Relaxed structures: K3LaF6

In K3LaF6, one La atom in 4 was replaced by Ti or Gd. All runs used one cell of 40 atoms, in which the atoms and the lattice relaxed.

K3LaF6 (C2/m), relaxed in PBEsol:
{"group": "C2/m", "cell": {"a": 11.38, "b": 6.654, "c": 6.516, "beta": 124.58}, "sites": [["F", "4i", 0.2262, 0.5, 0.5826], ["F", "8j", 0.0802, 0.262, 0.8113], ["K", "2a", 0, 0, 0], ["K", "4i", 0.2493, 0, 0.789], ["La", "2d", 0, 0.5, 0.5]]}

K3LaF6 (C2/m), relaxed in r2SCAN:
{"group": "C2/m", "cell": {"a": 11.398, "b": 6.648, "c": 6.571, "beta": 124.85}, "sites": [["F", "4i", 0.2287, 0.5, 0.5867], ["F", "8j", 0.0802, 0.2613, 0.812], ["K", "2a", 0, 0, 0], ["K", "4i", 0.2498, 0, 0.7874], ["La", "2d", 0, 0.5, 0.5]]}

Ti substituting for La in K3LaF6 (C2/m), 1 in 4, spin-polarized, relaxed in PBEsol:
{"group": "C2/m", "cell": {"a": 12.895, "b": 13.043, "c": 11.226, "beta": 124.33}, "sites": [["F", "4i", 0.138, 0, 0.7002], ["F", "4i", 0.195, 0.5, 0.7172], ["F", "8j", 0.0683, 0.1314, 0.9081], ["F", "8j", 0.0719, 0.3772, 0.4153], ["F", "8j", 0.0772, 0.3741, 0.9211], ["F", "8j", 0.0866, 0.1094, 0.46], ["F", "8j", 0.1836, 0.2645, 0.2285], ["K", "4f", 0.25, 0.25, 0.5], ["K", "4i", 0.0995, 0, 0.2703], ["K", "4i", 0.1236, 0.5, 0.2552], ["K", "4i", 0.2496, 0, 0.02], ["K", "8j", 0.0998, 0.2309, 0.7279], ["La", "2d", 0, 0.5, 0.5], ["La", "4g", 0, 0.2535, 0], ["Ti", "2c", 0, 0, 0.5]]}

Ti substituting for La in K3LaF6 (C2/m), 1 in 4, spin-polarized, relaxed in r2SCAN:
{"group": "C2/m", "cell": {"a": 13.007, "b": 13.028, "c": 11.203, "beta": 124.61}, "sites": [["F", "4i", 0.1336, 0, 0.704], ["F", "4i", 0.1959, 0.5, 0.7206], ["F", "8j", 0.065, 0.1316, 0.9052], ["F", "8j", 0.0742, 0.3764, 0.4182], ["F", "8j", 0.0773, 0.3745, 0.9179], ["F", "8j", 0.0898, 0.1094, 0.4654], ["F", "8j", 0.1846, 0.2721, 0.23], ["K", "4f", 0.25, 0.25, 0.5], ["K", "4i", 0.1024, 0, 0.2729], ["K", "4i", 0.1296, 0.5, 0.2594], ["K", "4i", 0.2467, 0, 0.0132], ["K", "8j", 0.0992, 0.2312, 0.726], ["La", "2d", 0, 0.5, 0.5], ["La", "4g", 0, 0.2555, 0], ["Ti", "2c", 0, 0, 0.5]]}

Ti substituting for La in K3LaF6 (C2/m), 1 in 4, spin-polarized, relaxed in HSE06:
{"group": "C2/m", "cell": {"a": 12.996, "b": 13.197, "c": 11.393, "beta": 124.3}, "sites": [["F", "4i", 0.1388, 0, 0.6972], ["F", "4i", 0.1938, 0.5, 0.7158], ["F", "8j", 0.0692, 0.1318, 0.9105], ["F", "8j", 0.0717, 0.3777, 0.4163], ["F", "8j", 0.0772, 0.3733, 0.9222], ["F", "8j", 0.0844, 0.108, 0.4571], ["F", "8j", 0.1827, 0.2626, 0.227], ["K", "4f", 0.25, 0.25, 0.5], ["K", "4i", 0.0986, 0, 0.2676], ["K", "4i", 0.1237, 0.5, 0.2557], ["K", "4i", 0.2494, 0.5, 0.9782], ["K", "8j", 0.1001, 0.231, 0.7294], ["La", "2d", 0, 0.5, 0.5], ["La", "4g", 0, 0.2534, 0], ["Ti", "2c", 0, 0, 0.5]]}

Gd substituting for La in K3LaF6 (C2/m), 1 in 4, spin-polarized, relaxed in PBEsol:
{"group": "C2/m", "cell": {"a": 12.989, "b": 13.237, "c": 11.358, "beta": 124.84}, "sites": [["F", "4i", 0.0387, 0.5, 0.7254], ["F", "4i", 0.0449, 0, 0.7195], ["F", "8j", 0.0423, 0.2494, 0.2272], ["F", "8j", 0.1471, 0.1159, 0.5698], ["F", "8j", 0.1558, 0.1304, 0.0806], ["F", "8j", 0.1563, 0.3803, 0.5807], ["F", "8j", 0.1576, 0.3693, 0.0843], ["Gd", "2c", 0, 0, 0.5], ["K", "4f", 0.25, 0.25, 0.5], ["K", "4i", 0.1407, 0, 0.251], ["K", "4i", 0.1501, 0.5, 0.2552], ["K", "4i", 0.2476, 0.5, 0.9976], ["K", "8j", 0.1411, 0.2462, 0.7445], ["La", "2d", 0, 0.5, 0.5], ["La", "4g", 0, 0.2502, 0]]}

Gd substituting for La in K3LaF6 (C2/m), 1 in 4, spin-polarized, relaxed in r2SCAN:
{"group": "C2/m", "cell": {"a": 13.098, "b": 13.219, "c": 11.38, "beta": 125.12}, "sites": [["F", "4i", 0.1739, 0, 0.7219], ["F", "4i", 0.1873, 0.5, 0.7277], ["F", "8j", 0.0728, 0.1302, 0.9147], ["F", "8j", 0.0753, 0.37, 0.9189], ["F", "8j", 0.0762, 0.38, 0.4195], ["F", "8j", 0.0783, 0.1163, 0.4316], ["F", "8j", 0.1854, 0.2514, 0.2294], ["Gd", "2c", 0, 0, 0.5], ["K", "4f", 0.25, 0.25, 0.5], ["K", "4i", 0.1068, 0, 0.2566], ["K", "4i", 0.1123, 0.5, 0.2517], ["K", "4i", 0.2496, 0, 0.0017], ["K", "8j", 0.1041, 0.246, 0.7442], ["La", "2d", 0, 0.5, 0.5], ["La", "4g", 0, 0.2499, 0]]}

Gd substituting for La in K3LaF6 (C2/m), 1 in 4, spin-polarized, relaxed in HSE06:
{"group": "C2/m", "cell": {"a": 13.098, "b": 13.397, "c": 11.482, "beta": 124.59}, "sites": [["F", "4i", 0.0376, 0.5, 0.7236], ["F", "4i", 0.0435, 0, 0.7176], ["F", "8j", 0.0414, 0.2492, 0.2255], ["F", "8j", 0.1464, 0.1153, 0.5697], ["F", "8j", 0.1547, 0.1309, 0.0795], ["F", "8j", 0.1551, 0.3808, 0.5798], ["F", "8j", 0.1563, 0.3687, 0.083], ["Gd", "2c", 0, 0, 0.5], ["K", "4f", 0.25, 0.25, 0.5], ["K", "4i", 0.1409, 0, 0.2507], ["K", "4i", 0.1499, 0.5, 0.2543], ["K", "4i", 0.2473, 0.5, 0.9973], ["K", "8j", 0.1412, 0.2461, 0.7444], ["La", "2d", 0, 0.5, 0.5], ["La", "4g", 0, 0.25, 0]]}
